Relaxed structures: LaAu

In LaAu, every Au atom was replaced by Pd or Pt. Each began in the structure of LaAu, and the atoms and the lattice relaxed within its symmetry.

LaAu (Cmcm), relaxed in PBEsol (VASP):
{"group": "Cmcm", "cell": {"a": 3.941, "b": 11.356, "c": 4.749}, "sites": [["Au", "4c", 0, 0.4144, 0.75], ["La", "4c", 0, 0.1361, 0.75]]}

LaAu (Cmcm), relaxed in PBE (SIESTA):
{"group": "Cmcm", "cell": {"a": 4.032, "b": 11.477, "c": 4.752}, "sites": [["Au", "4c", 0, 0.4145, 0.75], ["La", "4c", 0, 0.1369, 0.75]]}

LaPd (Cmcm), relaxed in PBEsol (VASP):
{"group": "Cmcm", "cell": {"a": 3.923, "b": 10.915, "c": 4.583}, "sites": [["La", "4c", 0, 0.1353, 0.75], ["Pd", "4c", 0, 0.4131, 0.75]]}

LaPd (Cmcm), relaxed in PBE (SIESTA):
{"group": "Cmcm", "cell": {"a": 3.969, "b": 11.18, "c": 4.654}, "sites": [["La", "4c", 0, 0.1354, 0.75], ["Pd", "4c", 0, 0.4128, 0.75]]}

LaPt (Cmcm), relaxed in PBEsol (VASP):
{"group": "Cmcm", "cell": {"a": 3.942, "b": 10.985, "c": 4.493}, "sites": [["La", "4c", 0, 0.1354, 0.75], ["Pt", "4c", 0, 0.4095, 0.75]]}

LaPt (Cmcm), relaxed in PBE (SIESTA):
{"group": "Cmcm", "cell": {"a": 3.963, "b": 11.19, "c": 4.578}, "sites": [["La", "4c", 0, 0.1358, 0.75], ["Pt", "4c", 0, 0.4098, 0.75]]}

LaPt (Cmcm), held on the lattice of LaAu, relaxed in PBEsol (VASP):
{"group": "Cmcm", "cell": {"a": 3.941, "b": 11.356, "c": 4.749}, "sites": [["La", "4c", 0, 0.1322, 0.75], ["Pt", "4c", 0, 0.4116, 0.75]]}

LaPt (Cmcm), held on the lattice of LaAu, relaxed in PBE (SIESTA):
{"group": "Cmcm", "cell": {"a": 4.033, "b": 11.476, "c": 4.752}, "sites": [["La", "4c", 0, 0.1338, 0.75], ["Pt", "4c", 0, 0.4108, 0.75]]}
